Relaxed structures: MoN

In MoN, every Mo atom was replaced by Cr, Zr or W. Each began in the structure of MoN, and the atoms and the lattice relaxed within its symmetry.

CrN (P63/mmc), unstable to distortion according to a learned potential, relaxed in PBE (VASP) (doubtful):
{"group": "P6_3/mmc", "cell": {"a": 2.701, "c": 5.138}, "sites": [["Cr", "2a", 0, 0, 0], ["N", "2d", "1/3", "2/3", 0.75]]}

ZrN (P63/mmc), relaxed in PBE (VASP):
{"group": "P6_3/mmc", "cell": {"a": 3.202, "c": 5.694}, "sites": [["N", "2d", "1/3", "2/3", 0.75], ["Zr", "2a", 0, 0, 0]]}

CrN (P63/mmc), held on the lattice of MoN, spin-polarized, relaxed in PBE (VASP):
{"group": "P6_3/mmc", "cell": {"a": 2.862, "c": 5.685}, "sites": [["Cr", "2a", 0, 0, 0], ["N", "2d", "1/3", "2/3", 0.75]]}
